Relaxed structures: HfO2

Films of HfO2 with (001) faces were cut to different thicknesses. Each has the bulk's composition, and bare surfaces. The in-plane lattice was held at the bulk's, and all atoms relaxed.

The (001) surface of HfO2 (P21/c), 5.2 Å film, relaxed in r2SCAN (our DFT code):
12
Lattice="5.1141 0 0 0 5.1816 0 0 0 18.0125" pbc="T T F"
O 0.53 1.679 6.78
O 3.088 4.269 6.78
Hf 1.773 0.412 7.623
Hf 4.33 3.002 7.623
O 3.242 1.516 8.415
O 0.685 4.107 8.415
O 1.099 1.075 9.597
O 3.656 3.666 9.597
Hf 2.569 2.179 10.39
Hf 0.011 4.77 10.39
O 3.811 0.912 11.233
O 1.254 3.503 11.233

The (001) surface of HfO2 (P21/c), 5.2 Å film, relaxed in r2SCAN+D3(BJ) (our DFT code):
12
Lattice="5.097 0 0 0 5.1796 0 0 0 18.0125" pbc="T T F"
O 0.541 1.669 6.777
O 3.09 4.259 6.777
Hf 1.779 0.402 7.624
Hf 4.327 2.992 7.624
O 3.243 1.506 8.423
O 0.694 4.096 8.423
O 1.084 1.084 9.59
O 3.632 3.674 9.59
Hf 2.548 2.188 10.388
Hf 0 4.778 10.388
O 3.786 0.92 11.236
O 1.237 3.51 11.236

The (001) surface of HfO2 (P21/c), 7.9 Å film, relaxed in r2SCAN (our DFT code):
18
Lattice="5.1141 0 0 0 5.1816 0 0 0 20.6371" pbc="T T F"
O 0.488 1.583 6.721
O 3.045 4.174 6.721
Hf 1.725 0.32 7.577
Hf 4.282 2.911 7.577
O 3.195 1.424 8.399
O 0.638 4.015 8.399
O 0.951 1.093 9.475
O 3.508 3.683 9.475
Hf 2.394 2.191 10.319
Hf 4.951 4.782 10.319
O 3.836 1.093 11.162
O 1.279 3.683 11.162
O 1.592 1.424 12.238
O 4.149 4.015 12.238
Hf 3.062 0.32 13.06
Hf 0.505 2.911 13.06
O 4.299 1.583 13.916
O 1.742 4.174 13.916

The (001) surface of HfO2 (P21/c), 7.9 Å film, relaxed in r2SCAN+D3(BJ) (our DFT code):
18
Lattice="5.097 0 0 0 5.1796 0 0 0 20.6371" pbc="T T F"
O 0.514 1.575 6.724
O 3.063 4.165 6.724
Hf 1.747 0.312 7.586
Hf 4.295 2.902 7.586
O 3.209 1.418 8.414
O 0.661 4.008 8.414
O 0.95 1.105 9.469
O 3.499 3.695 9.469
Hf 2.386 2.206 10.319
Hf 4.934 4.796 10.319
O 3.821 1.105 11.168
O 1.273 3.695 11.168
O 1.562 1.418 12.223
O 4.11 4.008 12.223
Hf 3.025 0.312 13.051
Hf 0.476 2.902 13.051
O 4.257 1.575 13.913
O 1.709 4.165 13.913

The (001) surface of HfO2 (P21/c), 10.5 Å film, relaxed in r2SCAN (our DFT code):
24
Lattice="5.1141 0 0 0 5.1816 0 0 0 23.2617" pbc="T T F"
O 0.456 1.7 6.684
O 3.013 4.291 6.684
Hf 1.692 0.439 7.543
Hf 4.249 3.03 7.543
O 3.165 1.54 8.372
O 0.607 4.131 8.372
O 0.911 1.218 9.425
O 3.468 3.809 9.425
Hf 2.364 2.304 10.284
Hf 4.921 4.894 10.284
O 3.787 1.188 11.16
O 1.23 3.779 11.16
O 1.447 1.403 12.102
O 4.004 3.994 12.102
Hf 2.869 0.287 12.978
Hf 0.312 2.878 12.978
O 4.322 1.373 13.837
O 1.765 3.964 13.837
O 2.069 1.051 14.89
O 4.626 3.641 14.89
Hf 3.542 2.152 15.719
Hf 0.985 4.742 15.719
O 4.778 0.891 16.578
O 2.221 3.481 16.578

The (001) surface of HfO2 (P21/c), 10.5 Å film, relaxed in r2SCAN+D3(BJ) (our DFT code):
24
Lattice="5.097 0 0 0 5.1796 0 0 0 23.2617" pbc="T T F"
O 0.503 1.702 6.696
O 3.052 4.292 6.696
Hf 1.735 0.44 7.561
Hf 4.283 3.03 7.561
O 3.2 1.544 8.397
O 0.651 4.134 8.397
O 0.931 1.24 9.427
O 3.479 3.83 9.427
Hf 2.38 2.326 10.294
Hf 4.928 4.916 10.294
O 3.787 1.2 11.177
O 1.239 3.79 11.177
O 1.428 1.39 12.085
O 3.977 3.979 12.085
Hf 2.836 0.264 12.968
Hf 0.288 2.853 12.968
O 4.285 1.35 13.835
O 1.736 3.94 13.835
O 2.016 1.046 14.864
O 4.565 3.636 14.864
Hf 3.481 2.149 15.7
Hf 0.933 4.739 15.7
O 4.713 0.888 16.565
O 2.164 3.477 16.565

The (001) surface of HfO2 (P21/c), 13.1 Å film, relaxed in r2SCAN (our DFT code):
30
Lattice="5.1141 0 0 0 5.1816 0 0 0 25.8863" pbc="T T F"
O 3.232 4.104 6.646
O 0.894 1.574 6.928
Hf 4.472 2.843 7.541
Hf 2.078 0.206 7.754
O 0.615 4.13 8.3
O 3.659 1.298 8.656
O 3.36 3.812 9.234
O 1.331 0.983 9.66
Hf 4.826 4.966 10.117
Hf 2.545 2.365 10.478
O 0.944 3.584 10.917
O 4.116 1.288 11.403
O 3.706 3.933 11.828
O 1.762 1.62 12.329
Hf 0.132 2.824 12.746
Hf 2.991 0.233 13.14
O 1.36 4.211 13.557
O 4.531 1.342 14.058
O 4.121 3.879 14.483
O 2.178 0.993 14.969
Hf 0.578 4.955 15.408
Hf 3.41 2.376 15.769
O 1.792 3.573 16.226
O 4.877 1.221 16.652
O 4.578 3.889 17.231
O 2.508 1.539 17.586
Hf 1.044 2.797 18.132
Hf 3.764 0.252 18.346
O 2.229 4.165 18.959
O 5.005 1.513 19.241

The (001) surface of HfO2 (P21/c), 13.1 Å film, relaxed in PBE (Quantum ESPRESSO):
30
Lattice="5.1638 0 0 0 5.2084 0 0 0 25.8863" pbc="T T F"
O 3.235 4.131 6.597
O 0.867 1.591 6.858
Hf 4.493 2.868 7.493
Hf 2.067 0.226 7.696
O 0.609 4.157 8.257
O 3.664 1.309 8.598
O 3.401 3.823 9.216
O 1.326 0.996 9.617
Hf 4.877 4.984 10.092
Hf 2.563 2.369 10.456
O 0.96 3.605 10.907
O 4.146 1.289 11.377
O 3.751 3.947 11.831
O 1.772 1.61 12.312
Hf 0.138 2.831 12.742
Hf 3.015 0.227 13.144
O 1.38 4.214 13.574
O 4.566 1.343 14.055
O 4.17 3.893 14.509
O 2.193 1.001 14.979
Hf 0.589 4.973 15.431
Hf 3.439 2.379 15.794
O 1.826 3.601 16.269
O 4.915 1.218 16.671
O 4.652 3.913 17.288
O 2.544 1.552 17.63
Hf 1.086 2.83 18.19
Hf 3.823 0.263 18.393
O 2.286 4.195 19.029
O 5.081 1.527 19.289

The (001) surface of HfO2 (P21/c), 13.1 Å film, relaxed in r2SCAN+D3(BJ) (our DFT code):
30
Lattice="5.097 0 0 0 5.1796 0 0 0 25.8863" pbc="T T F"
O 3.235 4.104 6.649
O 0.909 1.575 6.942
Hf 4.469 2.84 7.549
Hf 2.088 0.2 7.768
O 0.621 4.128 8.31
O 3.663 1.298 8.672
O 3.347 3.813 9.234
O 1.338 0.976 9.675
Hf 4.813 4.967 10.123
Hf 2.543 2.367 10.486
O 0.941 3.578 10.919
O 4.11 1.288 11.415
O 3.689 3.931 11.823
O 1.762 1.627 12.337
Hf 0.129 2.822 12.747
Hf 2.983 0.233 13.139
O 1.35 4.217 13.549
O 4.52 1.342 14.063
O 4.098 3.878 14.471
O 2.171 0.988 14.968
Hf 0.569 4.957 15.4
Hf 3.396 2.377 15.763
O 1.774 3.566 16.212
O 4.862 1.224 16.652
O 4.546 3.888 17.214
O 2.491 1.538 17.576
Hf 1.024 2.79 18.118
Hf 3.74 0.25 18.338
O 2.203 4.165 18.944
O 4.973 1.514 19.237
